Relaxed structures: SiC

In SiC, every Si atom was replaced by Ge or Sn. Each began in the structure of SiC, and the atoms and the lattice relaxed within its symmetry.

SiC (R3m), relaxed in GAM (VASP):
{"group": "R3m", "cell": {"a": 3.07, "c": 210.831}, "sites": [["C", "3a", 0, 0, 0.009], ["C", "3a", 0, 0, 0.0447], ["C", "3a", 0, 0, 0.0804], ["C", "3a", 0, 0, 0.1161], ["C", "3a", 0, 0, 0.1518], ["C", "3a", 0, 0, 0.1875], ["C", "3a", 0, 0, 0.2233], ["C", "3a", 0, 0, 0.259], ["C", "3a", 0, 0, 0.3066], ["C", "3a", 0, 0, 0.3304], ["C", "3a", 0, 0, 0.3542], ["C", "3a", 0, 0, 0.4018], ["C", "3a", 0, 0, 0.4256], ["C", "3a", 0, 0, 0.4732], ["C", "3a", 0, 0, 0.497], ["C", "3a", 0, 0, 0.5446], ["C", "3a", 0, 0, 0.5685], ["C", "3a", 0, 0, 0.6161], ["C", "3a", 0, 0, 0.6518], ["C", "3a", 0, 0, 0.6994], ["C", "3a", 0, 0, 0.7232], ["C", "3a", 0, 0, 0.7708], ["C", "3a", 0, 0, 0.7947], ["C", "3a", 0, 0, 0.8423], ["C", "3a", 0, 0, 0.8661], ["C", "3a", 0, 0, 0.9137], ["C", "3a", 0, 0, 0.9375], ["C", "3a", 0, 0, 0.9613], ["Si", "3a", 0, 0, 0], ["Si", "3a", 0, 0, 0.0357], ["Si", "3a", 0, 0, 0.0714], ["Si", "3a", 0, 0, 0.1072], ["Si", "3a", 0, 0, 0.1429], ["Si", "3a", 0, 0, 0.1786], ["Si", "3a", 0, 0, 0.2143], ["Si", "3a", 0, 0, 0.25], ["Si", "3a", 0, 0, 0.2976], ["Si", "3a", 0, 0, 0.3214], ["Si", "3a", 0, 0, 0.3453], ["Si", "3a", 0, 0, 0.3929], ["Si", "3a", 0, 0, 0.4167], ["Si", "3a", 0, 0, 0.4643], ["Si", "3a", 0, 0, 0.4881], ["Si", "3a", 0, 0, 0.5357], ["Si", "3a", 0, 0, 0.5595], ["Si", "3a", 0, 0, 0.6072], ["Si", "3a", 0, 0, 0.6429], ["Si", "3a", 0, 0, 0.6905], ["Si", "3a", 0, 0, 0.7143], ["Si", "3a", 0, 0, 0.7619], ["Si", "3a", 0, 0, 0.7857], ["Si", "3a", 0, 0, 0.8333], ["Si", "3a", 0, 0, 0.8572], ["Si", "3a", 0, 0, 0.9048], ["Si", "3a", 0, 0, 0.9286], ["Si", "3a", 0, 0, 0.9524]]}

SiC (R3m), relaxed in r2SCAN50 (our DFT code):
{"group": "R3m", "cell": {"a": 3.053, "c": 209.684}, "sites": [["C", "3a", 0, 0, 0.0387], ["C", "3a", 0, 0, 0.0625], ["C", "3a", 0, 0, 0.0863], ["C", "3a", 0, 0, 0.1339], ["C", "3a", 0, 0, 0.1577], ["C", "3a", 0, 0, 0.2053], ["C", "3a", 0, 0, 0.2292], ["C", "3a", 0, 0, 0.2768], ["C", "3a", 0, 0, 0.3006], ["C", "3a", 0, 0, 0.3482], ["C", "3a", 0, 0, 0.3839], ["C", "3a", 0, 0, 0.4315], ["C", "3a", 0, 0, 0.4554], ["C", "3a", 0, 0, 0.503], ["C", "3a", 0, 0, 0.5268], ["C", "3a", 0, 0, 0.5744], ["C", "3a", 0, 0, 0.5982], ["C", "3a", 0, 0, 0.6458], ["C", "3a", 0, 0, 0.6696], ["C", "3a", 0, 0, 0.6934], ["C", "3a", 0, 0, 0.741], ["C", "3a", 0, 0, 0.7767], ["C", "3a", 0, 0, 0.8125], ["C", "3a", 0, 0, 0.8482], ["C", "3a", 0, 0, 0.8839], ["C", "3a", 0, 0, 0.9196], ["C", "3a", 0, 0, 0.9553], ["C", "3a", 0, 0, 0.991], ["Si", "3a", 0, 0, 0.0476], ["Si", "3a", 0, 0, 0.0714], ["Si", "3a", 0, 0, 0.0952], ["Si", "3a", 0, 0, 0.1428], ["Si", "3a", 0, 0, 0.1667], ["Si", "3a", 0, 0, 0.2143], ["Si", "3a", 0, 0, 0.2381], ["Si", "3a", 0, 0, 0.2857], ["Si", "3a", 0, 0, 0.3095], ["Si", "3a", 0, 0, 0.3571], ["Si", "3a", 0, 0, 0.3928], ["Si", "3a", 0, 0, 0.4405], ["Si", "3a", 0, 0, 0.4643], ["Si", "3a", 0, 0, 0.5119], ["Si", "3a", 0, 0, 0.5357], ["Si", "3a", 0, 0, 0.5833], ["Si", "3a", 0, 0, 0.6071], ["Si", "3a", 0, 0, 0.6547], ["Si", "3a", 0, 0, 0.6786], ["Si", "3a", 0, 0, 0.7024], ["Si", "3a", 0, 0, 0.75], ["Si", "3a", 0, 0, 0.7857], ["Si", "3a", 0, 0, 0.8214], ["Si", "3a", 0, 0, 0.8571], ["Si", "3a", 0, 0, 0.8928], ["Si", "3a", 0, 0, 0.9286], ["Si", "3a", 0, 0, 0.9643], ["Si", "3a", 0, 0, 0]]}

GeC (R3m), relaxed in HSE06 (our DFT code):
{"group": "R3m", "cell": {"a": 3.222, "c": 221.528}, "sites": [["C", "3a", 0, 0, 0.009], ["C", "3a", 0, 0, 0.0447], ["C", "3a", 0, 0, 0.0804], ["C", "3a", 0, 0, 0.1161], ["C", "3a", 0, 0, 0.1518], ["C", "3a", 0, 0, 0.1875], ["C", "3a", 0, 0, 0.2232], ["C", "3a", 0, 0, 0.259], ["C", "3a", 0, 0, 0.3065], ["C", "3a", 0, 0, 0.3304], ["C", "3a", 0, 0, 0.3542], ["C", "3a", 0, 0, 0.4018], ["C", "3a", 0, 0, 0.4256], ["C", "3a", 0, 0, 0.4732], ["C", "3a", 0, 0, 0.497], ["C", "3a", 0, 0, 0.5446], ["C", "3a", 0, 0, 0.5685], ["C", "3a", 0, 0, 0.6161], ["C", "3a", 0, 0, 0.6518], ["C", "3a", 0, 0, 0.6994], ["C", "3a", 0, 0, 0.7232], ["C", "3a", 0, 0, 0.7708], ["C", "3a", 0, 0, 0.7947], ["C", "3a", 0, 0, 0.8423], ["C", "3a", 0, 0, 0.8661], ["C", "3a", 0, 0, 0.9137], ["C", "3a", 0, 0, 0.9375], ["C", "3a", 0, 0, 0.9613], ["Ge", "3a", 0, 0, 0], ["Ge", "3a", 0, 0, 0.0357], ["Ge", "3a", 0, 0, 0.0714], ["Ge", "3a", 0, 0, 0.1072], ["Ge", "3a", 0, 0, 0.1429], ["Ge", "3a", 0, 0, 0.1786], ["Ge", "3a", 0, 0, 0.2143], ["Ge", "3a", 0, 0, 0.25], ["Ge", "3a", 0, 0, 0.2976], ["Ge", "3a", 0, 0, 0.3215], ["Ge", "3a", 0, 0, 0.3453], ["Ge", "3a", 0, 0, 0.3929], ["Ge", "3a", 0, 0, 0.4167], ["Ge", "3a", 0, 0, 0.4643], ["Ge", "3a", 0, 0, 0.4881], ["Ge", "3a", 0, 0, 0.5357], ["Ge", "3a", 0, 0, 0.5595], ["Ge", "3a", 0, 0, 0.6072], ["Ge", "3a", 0, 0, 0.6429], ["Ge", "3a", 0, 0, 0.6905], ["Ge", "3a", 0, 0, 0.7143], ["Ge", "3a", 0, 0, 0.7619], ["Ge", "3a", 0, 0, 0.7857], ["Ge", "3a", 0, 0, 0.8333], ["Ge", "3a", 0, 0, 0.8572], ["Ge", "3a", 0, 0, 0.9048], ["Ge", "3a", 0, 0, 0.9286], ["Ge", "3a", 0, 0, 0.9524]]}

SnC (R3m), relaxed in HSE06 (our DFT code):
{"group": "R3m", "cell": {"a": 3.554, "c": 243.907}, "sites": [["C", "3a", 0, 0, 0.0387], ["C", "3a", 0, 0, 0.0625], ["C", "3a", 0, 0, 0.0863], ["C", "3a", 0, 0, 0.1339], ["C", "3a", 0, 0, 0.1577], ["C", "3a", 0, 0, 0.2053], ["C", "3a", 0, 0, 0.2292], ["C", "3a", 0, 0, 0.2768], ["C", "3a", 0, 0, 0.3006], ["C", "3a", 0, 0, 0.3482], ["C", "3a", 0, 0, 0.3839], ["C", "3a", 0, 0, 0.4315], ["C", "3a", 0, 0, 0.4553], ["C", "3a", 0, 0, 0.503], ["C", "3a", 0, 0, 0.5268], ["C", "3a", 0, 0, 0.5744], ["C", "3a", 0, 0, 0.5982], ["C", "3a", 0, 0, 0.6458], ["C", "3a", 0, 0, 0.6696], ["C", "3a", 0, 0, 0.6934], ["C", "3a", 0, 0, 0.741], ["C", "3a", 0, 0, 0.7768], ["C", "3a", 0, 0, 0.8125], ["C", "3a", 0, 0, 0.8482], ["C", "3a", 0, 0, 0.8839], ["C", "3a", 0, 0, 0.9196], ["C", "3a", 0, 0, 0.9553], ["C", "3a", 0, 0, 0.991], ["Sn", "3a", 0, 0, 0.0476], ["Sn", "3a", 0, 0, 0.0714], ["Sn", "3a", 0, 0, 0.0952], ["Sn", "3a", 0, 0, 0.1428], ["Sn", "3a", 0, 0, 0.1667], ["Sn", "3a", 0, 0, 0.2143], ["Sn", "3a", 0, 0, 0.2381], ["Sn", "3a", 0, 0, 0.2857], ["Sn", "3a", 0, 0, 0.3095], ["Sn", "3a", 0, 0, 0.3571], ["Sn", "3a", 0, 0, 0.3928], ["Sn", "3a", 0, 0, 0.4405], ["Sn", "3a", 0, 0, 0.4643], ["Sn", "3a", 0, 0, 0.5119], ["Sn", "3a", 0, 0, 0.5357], ["Sn", "3a", 0, 0, 0.5833], ["Sn", "3a", 0, 0, 0.6071], ["Sn", "3a", 0, 0, 0.6547], ["Sn", "3a", 0, 0, 0.6786], ["Sn", "3a", 0, 0, 0.7024], ["Sn", "3a", 0, 0, 0.75], ["Sn", "3a", 0, 0, 0.7857], ["Sn", "3a", 0, 0, 0.8214], ["Sn", "3a", 0, 0, 0.8571], ["Sn", "3a", 0, 0, 0.8928], ["Sn", "3a", 0, 0, 0.9286], ["Sn", "3a", 0, 0, 0.9643], ["Sn", "3a", 0, 0, 0]]}

SnC (R3m), relaxed in GAM (VASP):
{"group": "R3m", "cell": {"a": 3.604, "c": 247.322}, "sites": [["C", "3a", 0, 0, 0.0089], ["C", "3a", 0, 0, 0.0447], ["C", "3a", 0, 0, 0.0804], ["C", "3a", 0, 0, 0.1161], ["C", "3a", 0, 0, 0.1518], ["C", "3a", 0, 0, 0.1875], ["C", "3a", 0, 0, 0.2232], ["C", "3a", 0, 0, 0.259], ["C", "3a", 0, 0, 0.3066], ["C", "3a", 0, 0, 0.3304], ["C", "3a", 0, 0, 0.3542], ["C", "3a", 0, 0, 0.4018], ["C", "3a", 0, 0, 0.4256], ["C", "3a", 0, 0, 0.4732], ["C", "3a", 0, 0, 0.4971], ["C", "3a", 0, 0, 0.5447], ["C", "3a", 0, 0, 0.5685], ["C", "3a", 0, 0, 0.6161], ["C", "3a", 0, 0, 0.6518], ["C", "3a", 0, 0, 0.6994], ["C", "3a", 0, 0, 0.7232], ["C", "3a", 0, 0, 0.7708], ["C", "3a", 0, 0, 0.7947], ["C", "3a", 0, 0, 0.8423], ["C", "3a", 0, 0, 0.8661], ["C", "3a", 0, 0, 0.9137], ["C", "3a", 0, 0, 0.9375], ["C", "3a", 0, 0, 0.9613], ["Sn", "3a", 0, 0, 0], ["Sn", "3a", 0, 0, 0.0357], ["Sn", "3a", 0, 0, 0.0714], ["Sn", "3a", 0, 0, 0.1072], ["Sn", "3a", 0, 0, 0.1429], ["Sn", "3a", 0, 0, 0.1786], ["Sn", "3a", 0, 0, 0.2143], ["Sn", "3a", 0, 0, 0.25], ["Sn", "3a", 0, 0, 0.2976], ["Sn", "3a", 0, 0, 0.3214], ["Sn", "3a", 0, 0, 0.3452], ["Sn", "3a", 0, 0, 0.3929], ["Sn", "3a", 0, 0, 0.4167], ["Sn", "3a", 0, 0, 0.4643], ["Sn", "3a", 0, 0, 0.4881], ["Sn", "3a", 0, 0, 0.5357], ["Sn", "3a", 0, 0, 0.5595], ["Sn", "3a", 0, 0, 0.6072], ["Sn", "3a", 0, 0, 0.6429], ["Sn", "3a", 0, 0, 0.6905], ["Sn", "3a", 0, 0, 0.7143], ["Sn", "3a", 0, 0, 0.7619], ["Sn", "3a", 0, 0, 0.7857], ["Sn", "3a", 0, 0, 0.8334], ["Sn", "3a", 0, 0, 0.8572], ["Sn", "3a", 0, 0, 0.9048], ["Sn", "3a", 0, 0, 0.9286], ["Sn", "3a", 0, 0, 0.9524]]}

SnC (R3m), relaxed in r2SCAN+SOC (our DFT code):
{"group": "R3m", "cell": {"a": 3.567, "c": 244.801}, "sites": [["C", "3a", 0, 0, 0.009], ["C", "3a", 0, 0, 0.0447], ["C", "3a", 0, 0, 0.0804], ["C", "3a", 0, 0, 0.1161], ["C", "3a", 0, 0, 0.1518], ["C", "3a", 0, 0, 0.1875], ["C", "3a", 0, 0, 0.2232], ["C", "3a", 0, 0, 0.259], ["C", "3a", 0, 0, 0.3066], ["C", "3a", 0, 0, 0.3304], ["C", "3a", 0, 0, 0.3542], ["C", "3a", 0, 0, 0.4018], ["C", "3a", 0, 0, 0.4256], ["C", "3a", 0, 0, 0.4732], ["C", "3a", 0, 0, 0.497], ["C", "3a", 0, 0, 0.5447], ["C", "3a", 0, 0, 0.5685], ["C", "3a", 0, 0, 0.6161], ["C", "3a", 0, 0, 0.6518], ["C", "3a", 0, 0, 0.6994], ["C", "3a", 0, 0, 0.7232], ["C", "3a", 0, 0, 0.7708], ["C", "3a", 0, 0, 0.7947], ["C", "3a", 0, 0, 0.8423], ["C", "3a", 0, 0, 0.8661], ["C", "3a", 0, 0, 0.9137], ["C", "3a", 0, 0, 0.9375], ["C", "3a", 0, 0, 0.9613], ["Sn", "3a", 0, 0, 0], ["Sn", "3a", 0, 0, 0.0357], ["Sn", "3a", 0, 0, 0.0714], ["Sn", "3a", 0, 0, 0.1072], ["Sn", "3a", 0, 0, 0.1429], ["Sn", "3a", 0, 0, 0.1786], ["Sn", "3a", 0, 0, 0.2143], ["Sn", "3a", 0, 0, 0.25], ["Sn", "3a", 0, 0, 0.2976], ["Sn", "3a", 0, 0, 0.3214], ["Sn", "3a", 0, 0, 0.3453], ["Sn", "3a", 0, 0, 0.3929], ["Sn", "3a", 0, 0, 0.4167], ["Sn", "3a", 0, 0, 0.4643], ["Sn", "3a", 0, 0, 0.4881], ["Sn", "3a", 0, 0, 0.5357], ["Sn", "3a", 0, 0, 0.5595], ["Sn", "3a", 0, 0, 0.6072], ["Sn", "3a", 0, 0, 0.6429], ["Sn", "3a", 0, 0, 0.6905], ["Sn", "3a", 0, 0, 0.7143], ["Sn", "3a", 0, 0, 0.7619], ["Sn", "3a", 0, 0, 0.7857], ["Sn", "3a", 0, 0, 0.8333], ["Sn", "3a", 0, 0, 0.8572], ["Sn", "3a", 0, 0, 0.9048], ["Sn", "3a", 0, 0, 0.9286], ["Sn", "3a", 0, 0, 0.9524]]}

SnC (R3m), relaxed in r2SCAN50 (our DFT code):
{"group": "R3m", "cell": {"a": 3.519, "c": 241.501}, "sites": [["C", "3a", 0, 0, 0.009], ["C", "3a", 0, 0, 0.0447], ["C", "3a", 0, 0, 0.0804], ["C", "3a", 0, 0, 0.1161], ["C", "3a", 0, 0, 0.1518], ["C", "3a", 0, 0, 0.1875], ["C", "3a", 0, 0, 0.2232], ["C", "3a", 0, 0, 0.259], ["C", "3a", 0, 0, 0.3066], ["C", "3a", 0, 0, 0.3304], ["C", "3a", 0, 0, 0.3542], ["C", "3a", 0, 0, 0.4018], ["C", "3a", 0, 0, 0.4256], ["C", "3a", 0, 0, 0.4732], ["C", "3a", 0, 0, 0.497], ["C", "3a", 0, 0, 0.5447], ["C", "3a", 0, 0, 0.5685], ["C", "3a", 0, 0, 0.6161], ["C", "3a", 0, 0, 0.6518], ["C", "3a", 0, 0, 0.6994], ["C", "3a", 0, 0, 0.7232], ["C", "3a", 0, 0, 0.7708], ["C", "3a", 0, 0, 0.7947], ["C", "3a", 0, 0, 0.8423], ["C", "3a", 0, 0, 0.8661], ["C", "3a", 0, 0, 0.9137], ["C", "3a", 0, 0, 0.9375], ["C", "3a", 0, 0, 0.9613], ["Sn", "3a", 0, 0, 0], ["Sn", "3a", 0, 0, 0.0357], ["Sn", "3a", 0, 0, 0.0714], ["Sn", "3a", 0, 0, 0.1072], ["Sn", "3a", 0, 0, 0.1429], ["Sn", "3a", 0, 0, 0.1786], ["Sn", "3a", 0, 0, 0.2143], ["Sn", "3a", 0, 0, 0.25], ["Sn", "3a", 0, 0, 0.2976], ["Sn", "3a", 0, 0, 0.3214], ["Sn", "3a", 0, 0, 0.3452], ["Sn", "3a", 0, 0, 0.3929], ["Sn", "3a", 0, 0, 0.4167], ["Sn", "3a", 0, 0, 0.4643], ["Sn", "3a", 0, 0, 0.4881], ["Sn", "3a", 0, 0, 0.5357], ["Sn", "3a", 0, 0, 0.5595], ["Sn", "3a", 0, 0, 0.6072], ["Sn", "3a", 0, 0, 0.6429], ["Sn", "3a", 0, 0, 0.6905], ["Sn", "3a", 0, 0, 0.7143], ["Sn", "3a", 0, 0, 0.7619], ["Sn", "3a", 0, 0, 0.7857], ["Sn", "3a", 0, 0, 0.8333], ["Sn", "3a", 0, 0, 0.8572], ["Sn", "3a", 0, 0, 0.9048], ["Sn", "3a", 0, 0, 0.9286], ["Sn", "3a", 0, 0, 0.9524]]}

GeC (R3m), held on the lattice of SiC, relaxed in HSE06 (our DFT code):
{"group": "R3m", "cell": {"a": 3.073, "c": 211.117}, "sites": [["C", "3a", 0, 0, 0.0387], ["C", "3a", 0, 0, 0.0625], ["C", "3a", 0, 0, 0.0863], ["C", "3a", 0, 0, 0.1339], ["C", "3a", 0, 0, 0.1577], ["C", "3a", 0, 0, 0.2053], ["C", "3a", 0, 0, 0.2292], ["C", "3a", 0, 0, 0.2768], ["C", "3a", 0, 0, 0.3006], ["C", "3a", 0, 0, 0.3482], ["C", "3a", 0, 0, 0.3839], ["C", "3a", 0, 0, 0.4315], ["C", "3a", 0, 0, 0.4554], ["C", "3a", 0, 0, 0.503], ["C", "3a", 0, 0, 0.5268], ["C", "3a", 0, 0, 0.5744], ["C", "3a", 0, 0, 0.5982], ["C", "3a", 0, 0, 0.6458], ["C", "3a", 0, 0, 0.6696], ["C", "3a", 0, 0, 0.6935], ["C", "3a", 0, 0, 0.741], ["C", "3a", 0, 0, 0.7768], ["C", "3a", 0, 0, 0.8125], ["C", "3a", 0, 0, 0.8482], ["C", "3a", 0, 0, 0.8839], ["C", "3a", 0, 0, 0.9196], ["C", "3a", 0, 0, 0.9553], ["C", "3a", 0, 0, 0.991], ["Ge", "3a", 0, 0, 0.0476], ["Ge", "3a", 0, 0, 0.0714], ["Ge", "3a", 0, 0, 0.0952], ["Ge", "3a", 0, 0, 0.1428], ["Ge", "3a", 0, 0, 0.1667], ["Ge", "3a", 0, 0, 0.2143], ["Ge", "3a", 0, 0, 0.2381], ["Ge", "3a", 0, 0, 0.2857], ["Ge", "3a", 0, 0, 0.3095], ["Ge", "3a", 0, 0, 0.3571], ["Ge", "3a", 0, 0, 0.3928], ["Ge", "3a", 0, 0, 0.4405], ["Ge", "3a", 0, 0, 0.4643], ["Ge", "3a", 0, 0, 0.5119], ["Ge", "3a", 0, 0, 0.5357], ["Ge", "3a", 0, 0, 0.5833], ["Ge", "3a", 0, 0, 0.6071], ["Ge", "3a", 0, 0, 0.6547], ["Ge", "3a", 0, 0, 0.6785], ["Ge", "3a", 0, 0, 0.7024], ["Ge", "3a", 0, 0, 0.75], ["Ge", "3a", 0, 0, 0.7857], ["Ge", "3a", 0, 0, 0.8214], ["Ge", "3a", 0, 0, 0.8571], ["Ge", "3a", 0, 0, 0.8928], ["Ge", "3a", 0, 0, 0.9286], ["Ge", "3a", 0, 0, 0.9643], ["Ge", "3a", 0, 0, 0]]}
